Relaxed structures: NaLiC2

Biaxial strain was applied to NaLiC2 in the (010) plane. Positive strain is tensile. Indices refer to the conventional cell of the ordered crystal (Imm2). The atoms and the rest of the lattice relaxed, so that the only stress is the imposed one.

NaLiC2 (Imm2), relaxed in PBE (GPAW) (doubtful):
{"group": "Imm2", "cell": {"a": 4.041, "b": 5.097, "c": 5.974}, "sites": [["C", "4d", 0, 0.1237, 0.9897], ["Li", "2b", 0, 0.5, 0.7721], ["Na", "2b", 0, 0.5, 0.2486]]}

NaLiC2 (Imm2), +1% biaxial strain in the (010) plane, relaxed in PBE (GPAW) (doubtful):
{"group": "Imm2", "cell": {"a": 4.082, "b": 5.073, "c": 6.033}, "sites": [["C", "4d", 0, 0.1243, 0.9875], ["Li", "2b", 0, 0.5, 0.7752], ["Na", "2b", 0, 0.5, 0.2497]]}

NaLiC2 (Imm2), +2% biaxial strain in the (010) plane, relaxed in PBE (GPAW) (doubtful):
{"group": "Imm2", "cell": {"a": 4.122, "b": 5.052, "c": 6.093}, "sites": [["C", "4d", 0, 0.1248, 0.9854], ["Li", "2b", 0, 0.5, 0.7785], ["Na", "2b", 0, 0.5, 0.2507]]}

NaLiC2 (Imm2), +3% biaxial strain in the (010) plane, relaxed in PBE (GPAW) (doubtful):
{"group": "Imm2", "cell": {"a": 4.162, "b": 5.033, "c": 6.153}, "sites": [["C", "4d", 0, 0.1253, 0.9833], ["Li", "2b", 0, 0.5, 0.7819], ["Na", "2b", 0, 0.5, 0.2515]]}

NaLiC2 (Imm2), +3% biaxial strain in the (010) plane, other dimensions held, relaxed in PBE (GPAW) (doubtful):
{"group": "Imm2", "cell": {"a": 4.162, "b": 5.097, "c": 6.153}, "sites": [["C", "4d", 0, 0.1238, 0.9841], ["Li", "2b", 0, 0.5, 0.7815], ["Na", "2b", 0, 0.5, 0.2503]]}
